Relaxed structures: HfRuPtSi2

In HfRuPtSi2, one Pt atom in 5 was replaced by Co or Cu. All runs used one cell of 25 atoms, in which the atoms and the lattice relaxed.

HfRuPtSi2 (I-4m2), relaxed in HSE06:
{"group": "I-4m2", "cell": {"a": 3.94, "c": 9.849}, "sites": [["Hf", "2a", 0, 0, 0], ["Pt", "2c", 0, 0.5, 0.25], ["Ru", "2d", 0, 0.5, 0.75], ["Si", "4e", 0, 0, 0.3842]]}

HfRuPtSi2 (I-4m2), relaxed in HISS:
{"group": "I-4m2", "cell": {"a": 3.928, "c": 9.801}, "sites": [["Hf", "2a", 0, 0, 0], ["Pt", "2c", 0, 0.5, 0.25], ["Ru", "2d", 0, 0.5, 0.75], ["Si", "4e", 0, 0, 0.3841]]}

Co substituting for Pt in HfRuPtSi2 (I-4m2), 1 in 5, relaxed in r2SCAN:
{"group": "I-4", "cell": {"a": 8.798, "c": 9.787}, "sites": [["Co", "2b", 0, 0, 0.5], ["Hf", "2d", 0, 0.5, 0.75], ["Hf", "8g", 0.098, 0.8026, 0.2532], ["Pt", "8g", 0.1013, 0.3006, 0.9966], ["Ru", "2a", 0, 0, 0], ["Ru", "8g", 0.0997, 0.2987, 0.5011], ["Si", "4f", 0, 0.5, 0.1338], ["Si", "8g", 0.0946, 0.8119, 0.6299], ["Si", "8g", 0.1009, 0.8004, 0.8639]]}

Co substituting for Pt in HfRuPtSi2 (I-4m2), 1 in 5, relaxed in PBEsol:
{"group": "I-4", "cell": {"a": 8.76, "c": 9.771}, "sites": [["Co", "2b", 0, 0, 0.5], ["Hf", "2d", 0, 0.5, 0.75], ["Hf", "8g", 0.0987, 0.8011, 0.2525], ["Pt", "8g", 0.1015, 0.3007, 0.9959], ["Ru", "2a", 0, 0, 0], ["Ru", "8g", 0.0998, 0.299, 0.5015], ["Si", "4f", 0, 0.5, 0.1339], ["Si", "8g", 0.0945, 0.8127, 0.6301], ["Si", "8g", 0.1012, 0.8007, 0.8635]]}

Co substituting for Pt in HfRuPtSi2 (I-4m2), 1 in 5, relaxed in HSE06:
{"group": "I-4", "cell": {"a": 8.784, "c": 9.757}, "sites": [["Co", "2b", 0, 0, 0.5], ["Hf", "2d", 0, 0.5, 0.75], ["Hf", "8g", 0.0986, 0.8015, 0.2527], ["Pt", "8g", 0.1013, 0.3006, 0.9963], ["Ru", "2a", 0, 0, 0], ["Ru", "8g", 0.0996, 0.2988, 0.5013], ["Si", "4f", 0, 0.5, 0.133], ["Si", "8g", 0.0947, 0.8125, 0.6288], ["Si", "8g", 0.1011, 0.8006, 0.8645]]}

Co substituting for Pt in HfRuPtSi2 (I-4m2), 1 in 5, relaxed in HISS:
{"group": "I-4", "cell": {"a": 8.76, "c": 9.701}, "sites": [["Co", "2b", 0, 0, 0.5], ["Hf", "2d", 0, 0.5, 0.75], ["Hf", "8g", 0.0987, 0.8018, 0.2527], ["Pt", "8g", 0.1013, 0.3005, 0.9967], ["Ru", "2a", 0, 0, 0], ["Ru", "8g", 0.0996, 0.2989, 0.5014], ["Si", "4f", 0, 0.5, 0.1329], ["Si", "8g", 0.0948, 0.8126, 0.6282], ["Si", "8g", 0.1009, 0.8005, 0.8645]]}

Cu substituting for Pt in HfRuPtSi2 (I-4m2), 1 in 5, relaxed in r2SCAN:
{"group": "I-4", "cell": {"a": 8.754, "c": 9.934}, "sites": [["Cu", "2b", 0, 0, 0.5], ["Hf", "2d", 0, 0.5, 0.75], ["Hf", "8g", 0.1014, 0.8015, 0.249], ["Pt", "8g", 0.0998, 0.3015, 0.9985], ["Ru", "2a", 0, 0, 0], ["Ru", "8g", 0.0989, 0.2947, 0.4978], ["Si", "4f", 0, 0.5, 0.1351], ["Si", "8g", 0.0961, 0.8041, 0.6369], ["Si", "8g", 0.1017, 0.7989, 0.8659]]}

Cu substituting for Pt in HfRuPtSi2 (I-4m2), 1 in 5, relaxed in PBEsol:
{"group": "I-4", "cell": {"a": 8.711, "c": 9.926}, "sites": [["Cu", "2b", 0, 0, 0.5], ["Hf", "2d", 0, 0.5, 0.75], ["Hf", "8g", 0.1018, 0.8, 0.2485], ["Pt", "8g", 0.0998, 0.3017, 0.998], ["Ru", "2a", 0, 0, 0], ["Ru", "8g", 0.099, 0.2947, 0.4981], ["Si", "4f", 0, 0.5, 0.1352], ["Si", "8g", 0.0958, 0.8048, 0.637], ["Si", "8g", 0.102, 0.7992, 0.8656]]}

Cu substituting for Pt in HfRuPtSi2 (I-4m2), 1 in 5, relaxed in HSE06:
{"group": "I-4", "cell": {"a": 8.744, "c": 9.905}, "sites": [["Cu", "2b", 0, 0, 0.5], ["Hf", "2d", 0, 0.5, 0.75], ["Hf", "8g", 0.1015, 0.8011, 0.2488], ["Pt", "8g", 0.0999, 0.3014, 0.9988], ["Ru", "2a", 0, 0, 0], ["Ru", "8g", 0.0991, 0.2953, 0.4975], ["Si", "4f", 0, 0.5, 0.1344], ["Si", "8g", 0.0961, 0.8035, 0.6364], ["Si", "8g", 0.1014, 0.799, 0.8666]]}

Cu substituting for Pt in HfRuPtSi2 (I-4m2), 1 in 5, relaxed in HISS:
{"group": "I-4", "cell": {"a": 8.719, "c": 9.851}, "sites": [["Cu", "2b", 0, 0, 0.5], ["Hf", "2d", 0, 0.5, 0.75], ["Hf", "8g", 0.1016, 0.8006, 0.2491], ["Pt", "8g", 0.0998, 0.3015, 0.9985], ["Ru", "2a", 0, 0, 0], ["Ru", "8g", 0.0992, 0.2954, 0.4977], ["Si", "4f", 0, 0.5, 0.1342], ["Si", "8g", 0.0962, 0.8036, 0.6363], ["Si", "8g", 0.1014, 0.7994, 0.8668]]}
